Relaxed structures: C

In pure C, one C atom in 32 was replaced by B, N or O. All runs used one cell of 32 atoms, in which the atoms and the lattice relaxed.

B substituting for C in C (Fd-3m), 1 in 32, spin-polarized, relaxed in PBE (GPAW):
{"group": "I-43m", "cell": {"a": 7.164}, "sites": [["B", "2a", 0, 0, 0], ["C", "6b", 0, 0, 0.5], ["C", "8c", 0.1285, 0.1285, 0.1285], ["C", "24g", 0.0008, 0.2505, 0.2505], ["C", "24g", 0.1242, 0.1242, 0.6252]]}

N substituting for C in C (Fd-3m), 1 in 32, relaxed in PBE (GPAW):
{"group": "I-43m", "cell": {"a": 7.155}, "sites": [["C", "6b", 0, 0, 0.5], ["C", "8c", 0.1293, 0.1293, 0.1293], ["C", "24g", 0.0001, 0.2498, 0.7502], ["C", "24g", 0.1247, 0.1247, 0.6256], ["N", "2a", 0, 0, 0]]}

O substituting for C in C (Fd-3m), 1 in 32, relaxed in PBE (GPAW):
{"group": "I-43m", "cell": {"a": 7.197}, "sites": [["C", "6b", 0, 0, 0.5], ["C", "8c", 0.1401, 0.1401, 0.1401], ["C", "24g", 0.0021, 0.251, 0.251], ["C", "24g", 0.1232, 0.1232, 0.6252], ["O", "2a", 0, 0, 0]]}
